Relaxed structures: Cd3ZnSe3Te

One point defect at a time was put into Cd3ZnSe3Te: Se vacancy (site 1 of 3); Zn-on-Cd antisite (site 1 of 3). The perfect cell has 32 atoms. Its lattice was held, and the atoms relaxed.

Cd3ZnSe3Te (Pm), relaxed in r2SCAN+D3(BJ)-ATM:
{"group": "Pm", "cell": {"a": 7.051, "b": 4.317, "c": 7.458, "beta": 90.32}, "sites": [["Cd", "1a", 0.5065, 0, 0.3396], ["Cd", "1b", 0.0073, 0.5, 0.1778], ["Cd", "1b", 0.4823, 0.5, 0.8295], ["Se", "1a", 0.3537, 0, 0.6631], ["Se", "1a", 0.883, 0, 0.3468], ["Se", "1b", 0.3829, 0.5, 0.1708], ["Te", "1b", 0.8816, 0.5, 0.8187], ["Zn", "1a", 0.0061, 0, 0.6536]]}

A neutral Se vacancy (site 1 of 3) in Cd3ZnSe3Te (Pm), 32-atom cell, relaxed in HSE06:
31
Lattice="-7.0738 0 -7.4968 7.1116 0 -7.5325 -7.0927 -8.6964 0.0178" pbc="T T T"
Se -4.261 -6.561 -13.73
Cd -3.505 -4.296 -12.517
Se -0.792 0 -12.506
Se 2.682 0 -10.295
Zn 0.074 -4.36 -10.16
Zn 0.164 0 -10.226
Zn -7.019 -4.337 -10.142
Se -4.542 -4.36 -10.046
Se -4.515 0 -10.029
Te -7.865 -6.557 -8.884
Te -0.772 -2.139 -8.902
Cd -3.802 -6.609 -8.764
Cd -10.699 -6.489 -8.773
Te -0.894 -6.472 -8.806
Cd -3.606 -2.208 -8.791
Cd 3.291 -2.088 -8.782
Se -4.581 -6.578 -6.203
Se -4.28 -2.135 -6.215
Se 2.512 -2.118 -6.221
Cd -7.34 -7.015 -6.057
Cd 0.133 -6.432 -6.127
Cd -6.96 -2.264 -6.11
Cd -0.247 -1.682 -6.075
Cd -2.84 0 -5.222
Cd 3.61 0 -5.066
Cd -3.524 -4.4 -5.003
Se -0.833 -4.199 -4.955
Se -7.925 -4.497 -4.937
Se -4.561 -4.336 -2.531
Zn 0.221 0 -1.983
Te -0.913 -2.225 -1.291

A neutral Se vacancy (site 1 of 3) in Cd3ZnSe3Te (Pm), 32-atom cell, relaxed in PBEsol:
31
Lattice="-7.0001 0 -7.4093 7.0353 0 -7.4424 -7.0177 -8.6057 0.0166" pbc="T T T"
Se -4.199 -6.501 -13.559
Cd -3.463 -4.239 -12.37
Se -0.779 0 -12.361
Se 2.663 0 -10.201
Zn 0.17 0 -10.109
Zn -6.951 -4.294 -10.024
Zn 0.067 -4.312 -10.04
Se -4.501 -4.313 -9.925
Se -4.477 0 -9.925
Te -7.767 -6.495 -8.774
Te -0.749 -2.11 -8.79
Cd -3.772 -6.545 -8.656
Cd -10.579 -6.43 -8.676
Te -0.897 -6.396 -8.707
Cd -3.561 -2.175 -8.693
Cd 3.246 -2.061 -8.672
Se -4.564 -6.51 -6.125
Cd 0.144 -6.364 -6.061
Se -4.216 -2.105 -6.133
Se 2.454 -2.096 -6.142
Cd -7.294 -6.992 -5.959
Cd -6.874 -2.241 -6.045
Cd -0.277 -1.613 -5.976
Cd -2.775 0 -5.149
Cd 3.578 0 -5.017
Se -7.834 -4.461 -4.886
Cd -3.481 -4.367 -4.944
Se -0.817 -4.145 -4.903
Se -4.519 -4.293 -2.499
Zn 0.202 0 -1.975
Te -0.915 -2.209 -1.281

A neutral Se vacancy (site 1 of 3) in Cd3ZnSe3Te (Pm), 32-atom cell, relaxed in r2SCAN:
31
Lattice="-7.0559 0 -7.4733 7.0975 0 -7.5125 -7.0767 -8.6735 0.0196" pbc="T T T"
Se -4.236 -6.549 -13.688
Cd -3.488 -4.278 -12.481
Se -0.78 0 -12.468
Se 2.675 0 -10.284
Zn 0.17 0 -10.201
Zn -7.002 -4.326 -10.113
Zn 0.075 -4.348 -10.133
Se -4.539 -4.348 -10.018
Se -4.522 0 -10.009
Te -7.833 -6.542 -8.858
Te -0.757 -2.131 -8.878
Cd -10.668 -6.477 -8.753
Te -0.893 -6.453 -8.788
Cd -3.591 -2.197 -8.773
Cd 3.275 -2.079 -8.755
Cd -3.802 -6.595 -8.735
Se -4.585 -6.562 -6.18
Se -4.257 -2.124 -6.195
Se 2.491 -2.112 -6.2
Cd 0.144 -6.41 -6.109
Cd -6.932 -2.263 -6.089
Cd -7.341 -7.039 -6.014
Cd -0.265 -1.634 -6.034
Cd -2.807 0 -5.199
Cd 3.612 0 -5.057
Cd -3.508 -4.396 -4.988
Se -7.898 -4.496 -4.919
Se -0.821 -4.178 -4.939
Se -4.56 -4.326 -2.525
Zn 0.216 0 -1.967
Te -0.914 -2.22 -1.295

A neutral Se vacancy (site 1 of 3) in Cd3ZnSe3Te (Pm), 32-atom cell, relaxed in r2SCAN+D3(BJ)-ATM:
31
Lattice="-7.0294 0 -7.4382 7.0715 0 -7.4778 -7.0505 -8.6331 0.0198" pbc="T T T"
Se -4.215 -6.526 -13.622
Cd -3.472 -4.257 -12.426
Se -0.772 0 -12.415
Zn 0.168 0 -10.152
Se 2.668 0 -10.243
Zn -6.977 -4.308 -10.066
Zn 0.073 -4.325 -10.085
Se -4.523 -4.325 -9.972
Se -4.509 0 -9.974
Te -7.799 -6.514 -8.807
Te -0.896 -6.421 -8.751
Te -0.749 -2.119 -8.827
Cd -3.792 -6.562 -8.692
Cd -10.624 -6.451 -8.715
Cd -3.574 -2.182 -8.735
Cd 3.259 -2.071 -8.712
Se -4.236 -2.107 -6.164
Se 2.474 -2.102 -6.169
Se -4.576 -6.531 -6.149
Cd 0.15 -6.377 -6.086
Cd -6.901 -2.256 -6.066
Cd -7.317 -7.024 -5.966
Cd -0.266 -1.609 -5.986
Cd -2.791 0 -5.152
Cd -3.493 -4.376 -4.968
Cd 3.607 0 -5.039
Se -7.867 -4.479 -4.901
Se -0.816 -4.154 -4.921
Se -4.544 -4.308 -2.514
Zn 0.204 0 -1.977
Te -0.917 -2.212 -1.293

A neutral Zn-on-Cd antisite (site 1 of 3) in Cd3ZnSe3Te (Pm), 32-atom cell, relaxed in HSE06:
32
Lattice="-7.0738 0 -7.4968 7.1116 0 -7.5325 -7.0927 -8.6964 0.0178" pbc="T T T"
Se -4.282 -6.637 -13.665
Cd -3.477 -4.363 -12.474
Se -0.817 0 -12.436
Zn 0.115 0 -10.153
Se 2.611 0 -10.187
Zn 0.077 -4.35 -10.117
Zn -7.016 -4.346 -10.099
Se -4.582 0 -10.053
Se -4.534 -4.325 -10.017
Te -7.897 -6.538 -8.858
Te -0.804 -2.158 -8.876
Cd -3.655 -6.536 -8.807
Te -0.814 -6.517 -8.848
Cd 3.438 -2.16 -8.825
Cd -3.645 -2.136 -8.754
Cd -10.738 -6.56 -8.736
Se 2.7 -2.183 -6.254
Se -4.393 -6.514 -6.236
Cd 0.116 -6.541 -6.165
Cd 0.023 -2.151 -6.163
Se -4.301 -2.06 -6.15
Cd -7.069 -6.546 -6.145
Cd -6.976 -2.156 -6.147
Cd -3.496 -4.333 -4.96
Zn -3.502 0 -4.96
Cd 3.582 0 -4.993
Se -0.811 -4.361 -4.917
Se -7.904 -4.336 -4.899
Se -0.972 0 -4.905
Zn -0.001 0 -2.617
Se -4.553 -4.372 -2.503
Te -0.833 -2.18 -1.333

A neutral Zn-on-Cd antisite (site 1 of 3) in Cd3ZnSe3Te (Pm), 32-atom cell, relaxed in PBEsol:
32
Lattice="-7.0001 0 -7.4093 7.0353 0 -7.4424 -7.0177 -8.6057 0.0166" pbc="T T T"
Se -4.231 -6.572 -13.499
Cd -3.441 -4.317 -12.325
Se -0.809 0 -12.288
Se 2.578 0 -10.071
Zn -6.947 -4.3 -9.98
Zn 0.071 -4.305 -9.996
Zn 0.113 0 -10.033
Se -4.494 -4.277 -9.896
Se -4.546 0 -9.934
Te -7.811 -6.471 -8.762
Te -0.793 -2.134 -8.778
Cd -3.616 -6.47 -8.707
Te -0.805 -6.448 -8.747
Cd -3.604 -2.111 -8.652
Cd 3.401 -2.136 -8.724
Cd -10.622 -6.494 -8.635
Se -4.349 -6.446 -6.163
Se 2.669 -2.16 -6.18
Cd -6.999 -6.48 -6.074
Cd 0.121 -6.472 -6.094
Cd -6.897 -2.133 -6.077
Cd 0.019 -2.126 -6.09
Se -4.248 -2.033 -6.073
Cd -3.458 -4.289 -4.9
Se -0.802 -4.317 -4.858
Zn -3.464 0 -4.899
Cd 3.545 0 -4.932
Se -7.82 -4.289 -4.841
Se -0.97 0 -4.843
Zn -0.007 0 -2.585
Se -4.512 -4.328 -2.471
Te -0.823 -2.158 -1.322

A neutral Zn-on-Cd antisite (site 1 of 3) in Cd3ZnSe3Te (Pm), 32-atom cell, relaxed in r2SCAN:
32
Lattice="-7.0559 0 -7.4733 7.0975 0 -7.5125 -7.0767 -8.6735 0.0196" pbc="T T T"
Se -4.258 -6.629 -13.619
Cd -3.463 -4.352 -12.434
Se -0.809 0 -12.395
Se 2.6 0 -10.17
Zn -6.999 -4.334 -10.067
Zn 0.078 -4.339 -10.087
Zn 0.119 0 -10.127
Se -4.532 -4.311 -9.987
Se -4.586 0 -10.027
Te -0.795 -2.151 -8.859
Te -7.871 -6.523 -8.839
Cd -3.647 -6.521 -8.786
Te -0.808 -6.498 -8.827
Cd 3.43 -2.152 -8.806
Cd -10.711 -6.547 -8.71
Cd -3.634 -2.126 -8.729
Se -4.382 -6.496 -6.219
Se 2.695 -2.178 -6.238
Cd -7.055 -6.533 -6.123
Cd 0.126 -6.523 -6.147
Cd -6.951 -2.15 -6.127
Cd 0.022 -2.141 -6.142
Se -4.279 -2.045 -6.126
Cd 3.578 0 -4.978
Se -0.803 -4.35 -4.896
Se -7.88 -4.323 -4.876
Cd -3.484 -4.321 -4.941
Zn -3.491 0 -4.941
Se -0.979 0 -4.879
Zn -0.006 0 -2.608
Se -4.553 -4.363 -2.494
Te -0.829 -2.175 -1.334

A neutral Zn-on-Cd antisite (site 1 of 3) in Cd3ZnSe3Te (Pm), 32-atom cell, relaxed in r2SCAN+D3(BJ)-ATM:
32
Lattice="-7.0294 0 -7.4382 7.0715 0 -7.4778 -7.0505 -8.6331 0.0198" pbc="T T T"
Se -4.239 -6.598 -13.555
Cd -3.448 -4.331 -12.376
Se -0.806 0 -12.339
Zn 0.119 0 -10.079
Se 2.59 0 -10.124
Zn -6.973 -4.314 -10.019
Zn 0.078 -4.319 -10.039
Se -4.571 0 -9.981
Se -4.516 -4.29 -9.94
Te -7.843 -6.493 -8.798
Te -0.807 -6.468 -8.785
Te -0.792 -2.14 -8.818
Cd 3.417 -2.141 -8.765
Cd -10.67 -6.517 -8.669
Cd -3.633 -6.492 -8.745
Cd -3.619 -2.116 -8.688
Se -4.367 -6.466 -6.19
Se 2.684 -2.167 -6.209
Cd -7.029 -6.504 -6.094
Cd 0.129 -6.492 -6.119
Cd -6.921 -2.141 -6.099
Cd 0.021 -2.13 -6.114
Se -4.261 -2.035 -6.097
Cd 3.567 0 -4.955
Se -7.851 -4.302 -4.854
Cd -3.469 -4.302 -4.918
Se -0.801 -4.331 -4.874
Zn -3.476 0 -4.917
Se -0.977 0 -4.855
Zn -0.007 0 -2.594
Se -4.537 -4.343 -2.482
Te -0.828 -2.165 -1.327
